Relaxed structures: NbWO5

In NbWO5, every Nb atom was replaced by Ti, Ge or Hf. Each began in the structure of NbWO5, and the atoms and the lattice relaxed within its symmetry.

GeWO5 (I4mm), held on the lattice of NbWO5, relaxed in PBE (VASP):
{"group": "I4mm", "cell": {"a": 5.282, "c": 9.379}, "sites": [["Ge", "2a", 0, 0, 0.2041], ["O", "2a", 0, 0, 0.9963], ["O", "8c", 0.2496, 0.2496, 0.7502], ["W", "2a", 0, 0, 0.7989]]}
